Trigonal LiRuBr6 from first principles

This crystal was derived from LiRuF6 (R-3) by replacing F by Br.

How was it computed?
Structure relaxed by r2SCAN in our DFT code. Relaxed separately: the hybrid HSE06 (our DFT code) and PBEsol (our DFT code).

Computing times, on virtual CPUs of a shared AMD EPYC server
Method | k-points | One run
r2SCAN (our DFT code) | 7×7×7 | 1.8 min on 1 CPU
PBEsol (our DFT code) | 7×7×7 | 72 s on 1 CPU
MS2 (GPAW) | 7×7×7 | not given
TASK (VASP) | 7×7×7 | not given
HSE06 (our DFT code) | 7×7×7 | 59 s on 12 CPUs
PBEsol+DMFT (w2dynamics) | 6×6×6 | not given
One run is the wall time to compute the 8-atom cell from scratch, at fixed geometry with those k-points, plus any analysis of its bands, orbitals and charges, which differs between methods. DMFT's k-points and times are for primitive cells, which can have fewer atoms, and one run covers its bands and all the iterations of its loop.

The formation energy's elemental references include the Br2 molecule. Bulk LiRuBr6 was computed with parallel spins. At its relaxed geometry under PBEsol, the lower of two antiparallel starts ends about 20 meV per magnetic atom lower, so the moment, gap and stability given are not the ground state's. That test may not hold for r2SCAN, which finds much larger moments.

What does the calculation predict?
Property | Method and value
Band gap (eV) | r2SCAN gives 0.06, HSE06 gives 0.61, PBEsol gives 0.00
Formation energy (eV/atom) | r2SCAN gives −0.751, HSE06 gives −0.609
Spin moment per atom (μB) | r2SCAN gives 0.37, HSE06 gives 0.38, PBEsol gives 0.10
Volume per atom (Å³) | r2SCAN gives 26.84, HSE06 gives 27.76

The r2SCAN gap is so narrow that the bands may be crossed or inverted. Dynamical mean-field theory (PBEsol+DMFT in w2dynamics; U = 4.8 eV and J = 0.62 eV on Ru d; a static U of 3 eV on Br p) describes the paramagnet at 600 K. Such results depend on U and J, and a gap is typically 0.6 eV off. The paramagnet is an insulator, whose states are 17% Ru d just below the gap and 68% just above. It has a gap of about 0.4 eV and unscreened d moments of up to 2.3 μB.

What is known of its stability?
At 0 K, r2SCAN finds no imaginary vibration at the zone centre, though HSE06 finds it unstable in this magnetic order.

Where are the atoms?
The crystal is trigonal (R-3). Its primitive cell in fractional coordinates:
a, b, c = 6.969, 6.969, 6.969 Å; α, β, γ = 55.57°, 55.57°, 55.57°
Li 0 0 0
Br 0.1026 0.4296 0.7271
Br 0.8974 0.5704 0.2729
Br 0.4296 0.7271 0.1026
Br 0.5704 0.2729 0.8974
Br 0.7271 0.1026 0.4296
Br 0.2729 0.8974 0.5704
Ru 0.5 0.5 0.5